Relaxed structures: CsRb3TeHI

Shear strain was applied to CsRb3TeHI between [100] and [010]. The strain is the decrease of the right angle between them, in hundredths of a radian. Indices refer to the conventional cell of the ordered crystal (Imm2). On the tetragonal axes of the simpler crystal in which Rb and Cs aren't told apart, [010] is of the type <100> and [100] is of the type <100>. Only the atoms relaxed in the strained cells.

CsRb3TeHI (Imm2), relaxed in r2SCAN (our DFT code):
{"group": "Imm2", "cell": {"a": 5.531, "b": 5.577, "c": 19.568}, "sites": [["Cs", "2b", 0, 0.5, 0.8367], ["H", "2a", 0, 0, 0.7983], ["I", "2a", 0, 0, 0.1905], ["Rb", "2a", 0, 0, 0.0024], ["Rb", "2a", 0, 0, 0.6514], ["Rb", "2b", 0, 0.5, 0.336], ["Te", "2a", 0, 0, 0.467]]}

CsRb3TeHI (Imm2), relaxed in PBEsol+D3 (GPAW):
{"group": "Imm2", "cell": {"a": 5.398, "b": 5.444, "c": 19.293}, "sites": [["Cs", "2a", 0, 0, 0.8379], ["H", "2b", 0, 0.5, 0.7967], ["I", "2b", 0, 0.5, 0.1901], ["Rb", "2a", 0, 0, 0.3361], ["Rb", "2b", 0, 0.5, 0.0031], ["Rb", "2b", 0, 0.5, 0.651], ["Te", "2b", 0, 0.5, 0.4673]]}

CsRb3TeHI (Imm2), +1.5% shear strain between [100] and [010], relaxed in r2SCAN (our DFT code):
{"group": "C2", "cell": {"a": 7.796, "b": 19.567, "c": 5.532, "beta": 134.33}, "sites": [["Cs", "2b", 0, 0.3367, 0.5], ["H", "2a", 0, 0.7983, 0], ["I", "2a", 0, 0.1905, 0], ["Rb", "2a", 0, 0.0024, 0], ["Rb", "2a", 0, 0.6514, 0], ["Rb", "2b", 0, 0.836, 0.5], ["Te", "2a", 0, 0.467, 0]]}

CsRb3TeHI (Imm2), +1.5% shear strain between [100] and [010], relaxed in PBEsol (our DFT code):
{"group": "C2", "cell": {"a": 7.669, "b": 19.303, "c": 5.439, "beta": 134.31}, "sites": [["Cs", "2b", 0, 0.337, 0.5], ["H", "2a", 0, 0.797, 0], ["I", "2a", 0, 0.1913, 0], ["Rb", "2a", 0, 0.0035, 0], ["Rb", "2a", 0, 0.6513, 0], ["Rb", "2b", 0, 0.8358, 0.5], ["Te", "2a", 0, 0.4665, 0]]}

CsRb3TeHI (Imm2), +1.5% shear strain between [100] and [010], relaxed in PBEsol+D3 (GPAW):
{"group": "C2", "cell": {"a": 7.609, "b": 19.293, "c": 5.398, "beta": 134.32}, "sites": [["Cs", "2b", 0, 0.3379, 0.5], ["H", "2a", 0, 0.7967, 0], ["I", "2a", 0, 0.1901, 0], ["Rb", "2a", 0, 0.0031, 0], ["Rb", "2a", 0, 0.651, 0], ["Rb", "2b", 0, 0.8361, 0.5], ["Te", "2a", 0, 0.4673, 0]]}

CsRb3TeHI (Imm2), +3% shear strain between [100] and [010], relaxed in r2SCAN (our DFT code):
{"group": "C2", "cell": {"a": 7.738, "b": 19.567, "c": 5.532, "beta": 133.9}, "sites": [["Cs", "2b", 0, 0.3367, 0.5], ["H", "2a", 0, 0.7983, 0], ["I", "2a", 0, 0.1905, 0], ["Rb", "2a", 0, 0.0024, 0], ["Rb", "2a", 0, 0.6514, 0], ["Rb", "2b", 0, 0.836, 0.5], ["Te", "2a", 0, 0.467, 0]]}

CsRb3TeHI (Imm2), +3% shear strain between [100] and [010], relaxed in PBEsol (our DFT code):
{"group": "C2", "cell": {"a": 7.611, "b": 19.303, "c": 5.439, "beta": 133.87}, "sites": [["Cs", "2b", 0, 0.337, 0.5], ["H", "2a", 0, 0.797, 0], ["I", "2a", 0, 0.1913, 0], ["Rb", "2a", 0, 0.0035, 0], ["Rb", "2a", 0, 0.6512, 0], ["Rb", "2b", 0, 0.8358, 0.5], ["Te", "2a", 0, 0.4665, 0]]}

CsRb3TeHI (Imm2), +3% shear strain between [100] and [010], relaxed in PBEsol+D3 (GPAW):
{"group": "C2", "cell": {"a": 7.551, "b": 19.293, "c": 5.398, "beta": 133.89}, "sites": [["Cs", "2b", 0, 0.3379, 0.5], ["H", "2a", 0, 0.7967, 0], ["I", "2a", 0, 0.1901, 0], ["Rb", "2a", 0, 0.0032, 0], ["Rb", "2a", 0, 0.651, 0], ["Rb", "2b", 0, 0.8361, 0.5], ["Te", "2a", 0, 0.4673, 0]]}

CsRb3TeHI (Imm2), +4.5% shear strain between [100] and [010], relaxed in r2SCAN (our DFT code):
{"group": "C2", "cell": {"a": 7.679, "b": 19.567, "c": 5.533, "beta": 133.46}, "sites": [["Cs", "2b", 0, 0.3367, 0.5], ["H", "2a", 0, 0.7983, 0], ["I", "2a", 0, 0.1905, 0], ["Rb", "2a", 0, 0.0025, 0], ["Rb", "2a", 0, 0.6513, 0], ["Rb", "2b", 0, 0.836, 0.5], ["Te", "2a", 0, 0.4669, 0]]}

CsRb3TeHI (Imm2), +4.5% shear strain between [100] and [010], relaxed in PBEsol (our DFT code):
{"group": "C2", "cell": {"a": 7.553, "b": 19.303, "c": 5.44, "beta": 133.44}, "sites": [["Cs", "2b", 0, 0.337, 0.5], ["H", "2a", 0, 0.797, 0], ["I", "2a", 0, 0.1913, 0], ["Rb", "2a", 0, 0.0036, 0], ["Rb", "2a", 0, 0.6512, 0], ["Rb", "2b", 0, 0.8358, 0.5], ["Te", "2a", 0, 0.4664, 0]]}

CsRb3TeHI (Imm2), +4.5% shear strain between [100] and [010], relaxed in PBEsol+D3 (GPAW):
{"group": "C2", "cell": {"a": 7.494, "b": 19.293, "c": 5.399, "beta": 133.46}, "sites": [["Cs", "2b", 0, 0.3379, 0.5], ["H", "2a", 0, 0.7967, 0], ["I", "2a", 0, 0.1902, 0], ["Rb", "2a", 0, 0.0032, 0], ["Rb", "2a", 0, 0.651, 0], ["Rb", "2b", 0, 0.8361, 0.5], ["Te", "2a", 0, 0.4672, 0]]}
